Relaxed structures: Sr2HgP2

One point defect at a time was put into Sr2HgP2: Sr vacancy (9-fold site); Sr vacancy (5-fold site). The perfect cell has 30 atoms. Its lattice was held, and the atoms relaxed.

Sr2HgP2 (Cmc21), relaxed in PBEsol:
{"group": "Cmc2_1", "cell": {"a": 4.298, "b": 16.322, "c": 7.411}, "sites": [["Hg", "4a", 0, 0.4023, 0.8427], ["P", "4a", 0, 0.176, 0.2498], ["P", "4a", 0, 0.4371, 0.2027], ["Sr", "4a", 0, 0.0356, 0.9983], ["Sr", "4a", 0, 0.2034, 0.6508]]}

A neutral Sr vacancy (9-fold site) in Sr2HgP2 (Cmc21), 30-atom cell, relaxed in r2SCAN (doubtful: the result may have an error that comes from the set-up or the analysis):
29
Lattice="4.3405 0 -7.4939 -6.5107 8.3043 0 6.5107 8.3043 0" pbc="T T T"
Sr 2.195 7.732 -7.477
Sr 6.481 7.708 -7.405
Hg 0.032 9.968 -6.371
Hg 8.592 9.837 -6.085
Hg 4.409 9.838 -5.987
P 4.33 2.851 -5.808
P 2.18 11.176 -5.583
P 6.511 11.163 -5.454
P 0.006 7.245 -5.28
P 4.3 7.225 -5.259
P 8.719 7.222 -5.292
Sr 2.205 4.912 -4.943
Sr 4.334 13.267 -4.949
Sr 6.49 4.934 -4.834
Sr 2.124 8.846 -3.667
Sr -2.124 8.892 -3.734
Hg 2.004 15.189 -2.686
Hg 4.515 6.911 -2.634
Hg -0.007 6.59 -2.541
P -2.22 5.436 -1.93
P 2.21 5.441 -1.936
P 0.01 13.745 -1.831
Sr -0.016 3.148 -1.65
P -4.251 9.35 -1.512
P 0 9.349 -1.469
P 4.235 9.322 -1.434
Sr -2.148 11.718 -1.098
Sr 2.164 11.69 -1.039
Sr 0 16.142 -0.027

A neutral Sr vacancy (9-fold site) in Sr2HgP2 (Cmc21), 30-atom cell, relaxed in PBEsol (doubtful: the result may have an error that comes from the set-up or the analysis):
29
Lattice="4.2976 0 -7.4115 -6.4463 8.1609 0 6.4463 8.1609 0" pbc="T T T"
Sr 2.17 7.579 -7.391
Sr 6.42 7.556 -7.317
Hg 0.034 9.769 -6.28
Hg 8.514 9.673 -6.069
Hg 4.349 9.679 -6.007
P 4.288 2.821 -5.773
P 2.158 10.998 -5.533
P 6.444 10.954 -5.377
P 0.006 7.136 -5.213
P 4.257 7.099 -5.195
P 8.634 7.094 -5.231
Sr 2.18 4.82 -4.88
Sr 4.295 13.033 -4.889
Sr 6.426 4.845 -4.776
Sr -2.12 8.767 -3.698
Sr 2.125 8.719 -3.627
Hg 4.437 6.753 -2.587
Hg 2.016 14.904 -2.637
Hg -0.009 6.525 -2.515
P -2.194 5.331 -1.913
P 2.181 5.339 -1.918
P 0.012 13.492 -1.815
Sr -0.012 3.109 -1.616
P -4.209 9.183 -1.49
P 0.002 9.186 -1.442
P 4.194 9.162 -1.407
Sr -2.135 11.528 -1.078
Sr 2.145 11.505 -1.005
Sr 0.001 15.848 -0.027

A neutral Sr vacancy (5-fold site) in Sr2HgP2 (Cmc21), 30-atom cell, relaxed in r2SCAN (doubtful: the result may have an error that comes from the set-up or the analysis):
29
Lattice="4.3405 0 -7.4939 -6.5107 8.3043 0 6.5107 8.3043 0" pbc="T T T"
Sr 2.17 7.711 -7.413
Sr 6.517 7.779 -7.409
Sr 4.344 16.093 -7.438
Hg -0.088 10.175 -6.548
Hg 8.781 10.155 -6.526
Hg 4.319 9.991 -6.353
P 6.528 11.219 -5.76
P 2.132 11.168 -5.616
P 4.354 2.799 -5.445
P 0.01 7.111 -5.229
P 8.652 7.241 -5.203
P 4.366 7.311 -5.198
Sr 2.206 4.883 -4.86
Sr 6.486 4.972 -4.887
Sr 4.325 13.187 -4.905
Sr -2.098 8.708 -3.677
Sr 2.073 8.802 -3.717
Sr 6.544 9.136 -3.633
Hg 0.017 6.313 -2.552
Hg 2.127 14.975 -2.58
Hg 4.357 6.75 -2.541
P -2.224 5.425 -1.87
P 2.243 5.438 -1.826
P -0.022 13.74 -1.841
P -4.269 9.271 -1.507
P 4.288 9.309 -1.537
P -0.007 9.361 -1.472
Sr -2.178 11.657 -1.222
Sr 2.175 11.683 -1.242

A neutral Sr vacancy (5-fold site) in Sr2HgP2 (Cmc21), 30-atom cell, relaxed in PBEsol (doubtful: the result may have an error that comes from the set-up or the analysis):
29
Lattice="4.2976 0 -7.4115 -6.4463 8.1609 0 6.4463 8.1609 0" pbc="T T T"
Sr 2.166 7.546 -7.358
Sr 4.292 15.808 -7.383
Sr 6.442 7.607 -7.348
Hg -0.042 9.846 -6.345
Hg 4.284 9.777 -6.259
Hg 8.649 9.857 -6.336
P 6.453 11.047 -5.703
P 2.128 10.997 -5.565
P 4.31 2.778 -5.448
P 0.012 7.061 -5.202
P 8.555 7.155 -5.162
P 4.331 7.187 -5.148
Sr 4.288 12.984 -4.871
Sr 2.182 4.795 -4.813
Sr 6.419 4.866 -4.833
Sr -2.101 8.609 -3.654
Sr 2.087 8.677 -3.682
Sr 6.464 9.001 -3.58
Hg 0.018 6.351 -2.509
Hg 4.311 6.632 -2.506
Hg 2.11 14.751 -2.528
P -2.186 5.319 -1.901
P 2.199 5.324 -1.844
P -0.017 13.48 -1.84
P -4.228 9.113 -1.48
P 4.241 9.146 -1.501
P -0.005 9.175 -1.475
Sr -2.176 11.459 -1.184
Sr 2.173 11.481 -1.226
